Crystal record: AgScPbO4 (I-4)

This crystal was built from AgAlGeO4 (I-4) by replacing Al by Sc, then replacing Ge by Pb.

HSE06: hybrid DFT (our DFT code), gave the structure
r2SCAN: meta-GGA DFT (our DFT code), relaxed for itself
SevenNet-l3i5: machine-learned potential, relaxed for itself

Computing times, on virtual CPUs of a shared AMD EPYC server
Method | k-points | One run
HSE06 (our DFT code) | 9×9×9 | 81 s on 12 CPUs
HSE06 (VASP) | 3×3×3 | not given
r2SCAN (our DFT code) | 9×9×9 | 2.3 min on 1 CPU
SCAN (VASP) | 9×9×9 | not given
MS1 (VASP) | 9×9×9 | not given
PBE0 (our DFT code) | 5×5×5 | 72 s on 2 CPUs
SevenNet-l3i5 | n/a | under 1 s on 1 CPU
One run is the wall time to compute the 7-atom cell from scratch, at fixed geometry with those k-points, plus any analysis of its bands, orbitals and charges, which differs between methods. Semilocal runs correct the energies, forces and stresses of HSE06 (VASP) for a coarse k-mesh, and a single run's time leaves them out.

The cell's proportions changed by 25% as it relaxed. Spin-orbit coupling is left out of the properties listed below, though the crystal holds Pb.

The crystal is tetragonal (I-4). Its primitive cell in POSCAR format:
AgScPbO4
1.0
-2.6133 2.6133 4.8745
2.6133 -2.6133 4.8745
2.6133 2.6133 -4.8745
O Sc Pb Ag
4 1 1 1
Direct
0.2095 0.6425 0.0823
0.3575 0.4398 0.567
0.5602 0.1272 0.9177
0.8728 0.7905 0.433
0.5 0.5 0
0.25 0.75 0.5
0 0 0

Sc has 4 O at 1.98 Å; Ag has 4 O at 2.40 Å; Pb has 4 O at 2.04 Å.

At 0 K, local-orbital WC in the program SIESTA finds no imaginary vibration at the zone centre.

Band gap (eV): HSE06 gives 2.25, r2SCAN gives 0.85
Formation energy (eV/atom): HSE06 gives −1.433, r2SCAN gives −1.525, SevenNet-l3i5 gives −1.411
Volume per atom (Å³): HSE06 gives 19.02, r2SCAN gives 18.63, SevenNet-l3i5 gives 19.47
Bulk modulus (GPa): SevenNet-l3i5 gives 42
Harmonic-mean electron mass (m_e): r2SCAN gives 0.662
Highest TO phonon at Γ (cm⁻¹): SevenNet-l3i5 gives 635

In HSE06 the gap is indirect; the conduction edge is mainly O p and Pb s. PBE0 typically makes a semiconductor's gap 0.5 eV too wide. The hybrid PBE0 in our DFT code disagrees on the band gap, giving 2.99 eV.